Relaxed structures: Sr2Sc2O5

In Sr2Sc2O5, every Sc atom was replaced by Al, Co or Y. Each began in the structure of Sr2Sc2O5, and the atoms and the lattice relaxed within its symmetry.

Sr2Sc2O5 (P4/mmm), unstable to distortion according to a learned potential, relaxed in r2SCAN (VASP):
{"group": "P4/mmm", "cell": {"a": 4.083, "c": 7.846}, "sites": [["O", "1c", 0.5, 0.5, 0], ["O", "4i", 0, 0.5, 0.2915], ["Sc", "2h", 0.5, 0.5, 0.2499], ["Sr", "1a", 0, 0, 0], ["Sr", "1b", 0, 0, 0.5]]}

Sr2Sc2O5 (P4/mmm), unstable to distortion according to a learned potential, relaxed in PBEsol (VASP):
{"group": "P4/mmm", "cell": {"a": 4.059, "c": 7.792}, "sites": [["O", "1c", 0.5, 0.5, 0], ["O", "4i", 0, 0.5, 0.2923], ["Sc", "2h", 0.5, 0.5, 0.2503], ["Sr", "1a", 0, 0, 0], ["Sr", "1b", 0, 0, 0.5]]}

Sr2Sc2O5 (P4/mmm), unstable to distortion according to a learned potential, relaxed in MS2 (VASP):
{"group": "P4/mmm", "cell": {"a": 4.087, "c": 7.864}, "sites": [["O", "1c", 0.5, 0.5, 0], ["O", "4i", 0, 0.5, 0.2927], ["Sc", "2h", 0.5, 0.5, 0.2513], ["Sr", "1a", 0, 0, 0], ["Sr", "1b", 0, 0, 0.5]]}

Sr2Al2O5 (P4/mmm), relaxed in PBEsol (VASP):
{"group": "P4/mmm", "cell": {"a": 3.747, "c": 7.63}, "sites": [["Al", "2h", 0.5, 0.5, 0.2338], ["O", "1c", 0.5, 0.5, 0], ["O", "4i", 0, 0.5, 0.2758], ["Sr", "1a", 0, 0, 0], ["Sr", "1b", 0, 0, 0.5]]}

Sr2Co2O5 (P4/mmm), spin-polarized, unstable to distortion according to a learned potential, relaxed in r2SCAN (VASP):
{"group": "P4/mmm", "cell": {"a": 3.821, "c": 7.715}, "sites": [["Co", "2h", 0.5, 0.5, 0.2442], ["O", "1c", 0.5, 0.5, 0], ["O", "4i", 0, 0.5, 0.2798], ["Sr", "1a", 0, 0, 0], ["Sr", "1b", 0, 0, 0.5]]}

Sr2Co2O5 (P4/mmm), spin-polarized, unstable to distortion according to a learned potential, relaxed in PBEsol (VASP) (doubtful):
{"group": "P4/mmm", "cell": {"a": 3.743, "c": 7.602}, "sites": [["Co", "2h", 0.5, 0.5, 0.2448], ["O", "1c", 0.5, 0.5, 0], ["O", "4i", 0, 0.5, 0.2757], ["Sr", "1a", 0, 0, 0], ["Sr", "1b", 0, 0, 0.5]]}

Sr2Y2O5 (P4/mmm), unstable to distortion according to a learned potential, relaxed in r2SCAN (VASP):
{"group": "P4/mmm", "cell": {"a": 4.319, "c": 8.148}, "sites": [["O", "1c", 0.5, 0.5, 0], ["O", "4i", 0, 0.5, 0.3042], ["Sr", "1a", 0, 0, 0], ["Sr", "1b", 0, 0, 0.5], ["Y", "2h", 0.5, 0.5, 0.259]]}

Sr2Y2O5 (P4/mmm), unstable to distortion according to a learned potential, relaxed in PBEsol (VASP):
{"group": "P4/mmm", "cell": {"a": 4.29, "c": 8.106}, "sites": [["O", "1c", 0.5, 0.5, 0], ["O", "4i", 0, 0.5, 0.3056], ["Sr", "1a", 0, 0, 0], ["Sr", "1b", 0, 0, 0.5], ["Y", "2h", 0.5, 0.5, 0.2591]]}

Sr2Y2O5 (P4/mmm), unstable to distortion according to a learned potential, relaxed in MS2 (VASP):
{"group": "P4/mmm", "cell": {"a": 4.31, "c": 8.151}, "sites": [["O", "1c", 0.5, 0.5, 0], ["O", "4i", 0, 0.5, 0.3045], ["Sr", "1a", 0, 0, 0], ["Sr", "1b", 0, 0, 0.5], ["Y", "2h", 0.5, 0.5, 0.2583]]}

Sr2Y2O5 (P4/mmm), held on the lattice of Sr2Sc2O5, relaxed in r2SCAN (VASP):
{"group": "P4/mmm", "cell": {"a": 4.083, "c": 7.846}, "sites": [["O", "1c", 0.5, 0.5, 0], ["O", "4i", 0, 0.5, 0.3121], ["Sr", "1a", 0, 0, 0], ["Sr", "1b", 0, 0, 0.5], ["Y", "2h", 0.5, 0.5, 0.2616]]}

Sr2Y2O5 (P4/mmm), held on the lattice of Sr2Sc2O5, relaxed in PBEsol (VASP):
{"group": "P4/mmm", "cell": {"a": 4.059, "c": 7.792}, "sites": [["O", "1c", 0.5, 0.5, 0], ["O", "4i", 0, 0.5, 0.3138], ["Sr", "1a", 0, 0, 0], ["Sr", "1b", 0, 0, 0.5], ["Y", "2h", 0.5, 0.5, 0.2618]]}
